Orthorhombic AgZnCdTlS4 from first principles

AgZnCdTlS4 was modelled from AgCd2TlS4 (I-42m) by replacing 50% of the Cd by Zn in an ordered pattern, then rearranging the Zn and Cd atoms into a pattern of space group Ama2.

HSE06: hybrid DFT (VASP), gave the structure
r2SCAN: meta-GGA DFT (VASP), relaxed for itself

Computing times, on virtual CPUs of a shared AMD EPYC server
Method | k-points | One run
HSE06 (VASP) | 2×2×2 | 6.2 min on 16 CPUs
r2SCAN (VASP) | 4×4×3 | 4 min on 6 CPUs
CAM-B3LYP (VASP) | 2×2×2 | 3.6 min on 16 CPUs
One run is the wall time to compute the 16-atom cell from scratch, at fixed geometry with those k-points, plus any analysis of its bands, orbitals and charges, which differs between methods. Semilocal runs correct the energies, forces and stresses of HSE06 (VASP) for a coarse k-mesh, and a single run's time leaves them out.

Spin-orbit coupling is left out of the properties listed below, though the crystal holds Tl. The formation energy's elemental references include the S8 molecule. The HSE06 k-mesh is coarse, which can put its gap about 0.05 eV off.

The crystal is orthorhombic (Ama2). Its primitive cell in POSCAR format:
AgZnCdTlS4
1.0
-2.9012 2.9012 5.7473
2.9012 -2.9012 5.7473
5.7825 5.7825 0
S Ag Zn Cd Tl
8 2 2 2 2
Direct
0.1037 0.621 0.0151
0.6327 0.1193 0.5151
0.1189 0.1444 0.2637
0.6444 0.6189 0.7637
0.6193 0.1327 0.0151
0.121 0.6037 0.5151
0.6444 0.6189 0.2665
0.1189 0.1444 0.7665
0.4845 0.5161 0.0151
0.0161 0.9845 0.5151
0.9999 0.4999 0.2651
0.9999 0.4999 0.7651
0.4984 0.9984 0.7651
0.4984 0.9984 0.2651
0.9944 0.005 0.0151
0.505 0.4944 0.5151

Property | HSE06 | r2SCAN
Band gap (eV) | 1.39 | 0.66
Formation energy (eV/atom) | −0.504 | −0.533
Volume per atom (Å³) | 24.10 | 23.91

In HSE06 the gap is direct in this ordered cell; the valence edge is mainly S p and Ag d. CAM-B3LYP typically makes a semiconductor's gap 2.5 eV too wide. The hybrid CAM-B3LYP in the program VASP disagrees on the band gap, giving 3.97 eV. PBEsol in the program VASP disagrees on the band gap, giving 0.24 eV.

At 0 K, the machine-learned potential PET-OMat-S+D3(BJ) finds no imaginary vibration at the zone centre. In HSE06 another ordering, of space group C2, lies 12 meV/atom lower.